Triclinic Na2Au2Ba2Te3Se from first principles

This crystal was built from NaAuPbSe2 (P2/c) by replacing Pb by Ba, then replacing 75% of the Se by Te in an ordered pattern.

How was it computed?
The geometry is from r2SCAN (our DFT code, 500 eV cutoff). Single-point runs followed with the hybrid HSE06 (VASP).

Computing times, on virtual CPUs of a shared Intel Xeon server
Method | k-points | One run
r2SCAN (our DFT code) | 3×5×3 | 3.3 min on 1 CPU
HSE06 (VASP) | 2×3×2 | not given
DSH (our DFT code) | 2×3×2 | 3.6 min on 1 CPU
One run is the wall time to compute the 10-atom cell from scratch, at fixed geometry with those k-points, plus any analysis of its bands, orbitals and charges, which differs between methods. One run of DSH (our DFT code) leaves out the run for its permittivity.

Spin-orbit coupling is left out of the properties listed below, though the crystal holds Te.

Where are the atoms?
The crystal is triclinic (P1). Its primitive cell in JSON:
{"lattice_angstrom": [[7.8025, -0.0035, -0.3069], [-0.0013, 5.2418, 0.0398], [-1.9936, 0.0648, 8.518]], "species": ["Na", "Na", "Te", "Te", "Te", "Se", "Au", "Au", "Ba", "Ba"], "fractional": [[0.0087, 0.4612, 0.7571], [0.999, 0.5924, 0.2525], [0.2622, 0.2928, 0.5323], [0.7178, 0.6985, 0.4655], [0.7515, 0.2793, 0.9762], [0.2777, 0.704, 0.027], [0.9884, 0.0006, 0.5065], [0.0204, 0.9835, 0.9915], [0.4975, 0.793, 0.7574], [0.4768, 0.1947, 0.234]]}

What does the calculation predict?
Band gap (eV): r2SCAN gives 2.15, HSE06 gives 2.60
Formation energy (eV/atom): r2SCAN gives −1.251
Volume per atom (Å³): r2SCAN gives 34.52
Mean static permittivity: r2SCAN gives 10.9

In r2SCAN the gap is indirect; the valence edge is mainly Te p; the conduction edge is mainly Ba d and Au s.

What is known of its stability?
At 0 K, r2SCAN finds no imaginary vibration at the zone centre. Its r2SCAN energy of mixing from NaAuBaSe2 and NaAuBaTe2 in the P2/c structure is +4 meV/atom.